Relaxed structures: NiFe

Biaxial strain was applied to NiFe in the (110) plane. Positive strain is tensile. The atoms and the rest of the lattice relaxed, so that the only stress is the imposed one.

NiFe (P4/mmm), spin-polarized, relaxed in vdW-DF2 (VASP):
{"group": "P4/mmm", "cell": {"a": 2.569, "c": 3.663}, "sites": [["Fe", "1a", 0, 0, 0], ["Ni", "1d", 0.5, 0.5, 0.5]]}

NiFe (P4/mmm), spin-polarized, relaxed in LAK (VASP):
{"group": "P4/mmm", "cell": {"a": 2.575, "c": 3.58}, "sites": [["Fe", "1a", 0, 0, 0], ["Ni", "1d", 0.5, 0.5, 0.5]]}

NiFe (P4/mmm), spin-polarized, relaxed in HSE03 (our DFT code) (doubtful: it relaxed to a cell whose proportions differ from the given one's by over 8%):
{"group": "P4/mmm", "cell": {"a": 2.665, "c": 3.354}, "sites": [["Fe", "1a", 0, 0, 0], ["Ni", "1d", 0.5, 0.5, 0.5]]}

NiFe (P4/mmm), +0.5% biaxial strain in the (110) plane, spin-polarized, relaxed in r2SCAN (our DFT code):
{"group": "Cmmm", "cell": {"a": 3.533, "b": 3.577, "c": 3.545}, "sites": [["Fe", "2a", 0, 0, 0], ["Ni", "2c", 0, 0.5, 0.5]]}

NiFe (P4/mmm), +0.5% biaxial strain in the (110) plane, spin-polarized, relaxed in PBEsol (our DFT code):
{"group": "Cmmm", "cell": {"a": 3.476, "b": 3.516, "c": 3.541}, "sites": [["Fe", "2a", 0, 0, 0], ["Ni", "2c", 0, 0.5, 0.5]]}

NiFe (P4/mmm), +0.5% biaxial strain in the (110) plane, spin-polarized, relaxed in vdW-DF2 (VASP):
{"group": "Cmmm", "cell": {"a": 3.609, "b": 3.651, "c": 3.682}, "sites": [["Fe", "2a", 0, 0, 0], ["Ni", "2c", 0, 0.5, 0.5]]}

NiFe (P4/mmm), +0.5% biaxial strain in the (110) plane, spin-polarized, relaxed in LAK (VASP):
{"group": "Cmmm", "cell": {"a": 3.615, "b": 3.66, "c": 3.597}, "sites": [["Fe", "2a", 0, 0, 0], ["Ni", "2c", 0, 0.5, 0.5]]}

NiFe (P4/mmm), +0.5% biaxial strain in the (110) plane, spin-polarized, relaxed in HSE03 (our DFT code):
{"group": "Cmmm", "cell": {"a": 3.687, "b": 3.746, "c": 3.485}, "sites": [["Fe", "2a", 0, 0, 0], ["Ni", "2c", 0, 0.5, 0.5]]}

NiFe (P4/mmm), +0.5% biaxial strain in the (110) plane, spin-polarized, relaxed in HSE06 (our DFT code) (doubtful: it relaxed to a cell whose proportions differ from the given one's by over 8%):
{"group": "Cmmm", "cell": {"a": 3.75, "b": 3.788, "c": 3.368}, "sites": [["Fe", "2a", 0, 0, 0], ["Ni", "2c", 0, 0.5, 0.5]]}

NiFe (P4/mmm), +0.5% biaxial strain in the (110) plane, spin-polarized, relaxed in LDA (CP2K):
{"group": "Cmmm", "cell": {"a": 3.436, "b": 3.476, "c": 3.522}, "sites": [["Fe", "2a", 0, 0, 0], ["Ni", "2c", 0, 0.5, 0.5]]}

NiFe (P4/mmm), +1% biaxial strain in the (110) plane, spin-polarized, relaxed in r2SCAN (our DFT code):
{"group": "Cmmm", "cell": {"a": 3.506, "b": 3.594, "c": 3.562}, "sites": [["Fe", "2a", 0, 0, 0], ["Ni", "2c", 0, 0.5, 0.5]]}

NiFe (P4/mmm), +1% biaxial strain in the (110) plane, spin-polarized, relaxed in vdW-DF2 (VASP):
{"group": "Cmmm", "cell": {"a": 3.586, "b": 3.669, "c": 3.7}, "sites": [["Fe", "2a", 0, 0, 0], ["Ni", "2c", 0, 0.5, 0.5]]}

NiFe (P4/mmm), +1% biaxial strain in the (110) plane, spin-polarized, relaxed in LAK (VASP):
{"group": "Cmmm", "cell": {"a": 3.588, "b": 3.678, "c": 3.615}, "sites": [["Fe", "2a", 0, 0, 0], ["Ni", "2c", 0, 0.5, 0.5]]}

NiFe (P4/mmm), +1% biaxial strain in the (110) plane, spin-polarized, relaxed in HSE06 (our DFT code) (doubtful: it relaxed to a cell whose proportions differ from the given one's by over 8%):
{"group": "Cmmm", "cell": {"a": 3.731, "b": 3.807, "c": 3.385}, "sites": [["Fe", "2a", 0, 0, 0], ["Ni", "2c", 0, 0.5, 0.5]]}

NiFe (P4/mmm), +1% biaxial strain in the (110) plane, spin-polarized, relaxed in LDA (CP2K):
{"group": "Cmmm", "cell": {"a": 3.413, "b": 3.493, "c": 3.54}, "sites": [["Fe", "2a", 0, 0, 0], ["Ni", "2c", 0, 0.5, 0.5]]}

NiFe (P4/mmm), +1.5% biaxial strain in the (110) plane, spin-polarized, relaxed in r2SCAN (our DFT code):
{"group": "Cmmm", "cell": {"a": 3.478, "b": 3.612, "c": 3.58}, "sites": [["Fe", "2a", 0, 0, 0], ["Ni", "2c", 0, 0.5, 0.5]]}

NiFe (P4/mmm), +1.5% biaxial strain in the (110) plane, spin-polarized, relaxed in PBEsol (our DFT code):
{"group": "Cmmm", "cell": {"a": 3.429, "b": 3.551, "c": 3.577}, "sites": [["Fe", "2a", 0, 0, 0], ["Ni", "2c", 0, 0.5, 0.5]]}

NiFe (P4/mmm), +1.5% biaxial strain in the (110) plane, spin-polarized, relaxed in LDA (VASP):
{"group": "Cmmm", "cell": {"a": 3.357, "b": 3.475, "c": 3.574}, "sites": [["Fe", "2a", 0, 0, 0], ["Ni", "2c", 0, 0.5, 0.5]]}

NiFe (P4/mmm), +1.5% biaxial strain in the (110) plane, spin-polarized, relaxed in vdW-DF2 (VASP):
{"group": "Cmmm", "cell": {"a": 3.562, "b": 3.687, "c": 3.718}, "sites": [["Fe", "2a", 0, 0, 0], ["Ni", "2c", 0, 0.5, 0.5]]}

NiFe (P4/mmm), +1.5% biaxial strain in the (110) plane, spin-polarized, relaxed in LAK (VASP):
{"group": "Cmmm", "cell": {"a": 3.563, "b": 3.696, "c": 3.633}, "sites": [["Fe", "2a", 0, 0, 0], ["Ni", "2c", 0, 0.5, 0.5]]}

NiFe (P4/mmm), +1.5% biaxial strain in the (110) plane, spin-polarized, relaxed in HSE06 (our DFT code) (doubtful: it relaxed to a cell whose proportions differ from the given one's by over 8%):
{"group": "Cmmm", "cell": {"a": 3.711, "b": 3.825, "c": 3.402}, "sites": [["Fe", "2a", 0, 0, 0], ["Ni", "2c", 0, 0.5, 0.5]]}

NiFe (P4/mmm), +1.5% biaxial strain in the (110) plane, other dimensions held, spin-polarized, relaxed in r2SCAN (our DFT code):
{"group": "Cmmm", "cell": {"a": 3.559, "b": 3.612, "c": 3.58}, "sites": [["Fe", "2a", 0, 0, 0], ["Ni", "2c", 0, 0.5, 0.5]]}

NiFe (P4/mmm), +1.5% biaxial strain in the (110) plane, other dimensions held, spin-polarized, relaxed in PBEsol (our DFT code):
{"group": "Cmmm", "cell": {"a": 3.499, "b": 3.551, "c": 3.577}, "sites": [["Fe", "2a", 0, 0, 0], ["Ni", "2c", 0, 0.5, 0.5]]}

NiFe (P4/mmm), +1.5% biaxial strain in the (110) plane, other dimensions held, spin-polarized, relaxed in vdW-DF2 (VASP):
{"group": "Cmmm", "cell": {"a": 3.633, "b": 3.687, "c": 3.718}, "sites": [["Fe", "2a", 0, 0, 0], ["Ni", "2c", 0, 0.5, 0.5]]}

NiFe (P4/mmm), +1.5% biaxial strain in the (110) plane, other dimensions held, spin-polarized, relaxed in LAK (VASP):
{"group": "Cmmm", "cell": {"a": 3.642, "b": 3.696, "c": 3.633}, "sites": [["Fe", "2a", 0, 0, 0], ["Ni", "2c", 0, 0.5, 0.5]]}

NiFe (P4/mmm), +1.5% biaxial strain in the (110) plane, other dimensions held, spin-polarized, relaxed in HSE03 (our DFT code):
{"group": "Cmmm", "cell": {"a": 3.669, "b": 3.724, "c": 3.519}, "sites": [["Fe", "2a", 0, 0, 0], ["Ni", "2c", 0, 0.5, 0.5]]}

NiFe (P4/mmm), +1.5% biaxial strain in the (110) plane, other dimensions held, spin-polarized, relaxed in HSE06 (our DFT code) (doubtful: it relaxed to a cell whose proportions differ from the given one's by over 8%):
{"group": "Cmmm", "cell": {"a": 3.769, "b": 3.825, "c": 3.402}, "sites": [["Fe", "2a", 0, 0, 0], ["Ni", "2c", 0, 0.5, 0.5]]}

NiFe (P4/mmm), +1.5% biaxial strain in the (110) plane, other dimensions held, spin-polarized, relaxed in LDA (CP2K):
{"group": "Cmmm", "cell": {"a": 3.459, "b": 3.511, "c": 3.558}, "sites": [["Fe", "2a", 0, 0, 0], ["Ni", "2c", 0, 0.5, 0.5]]}
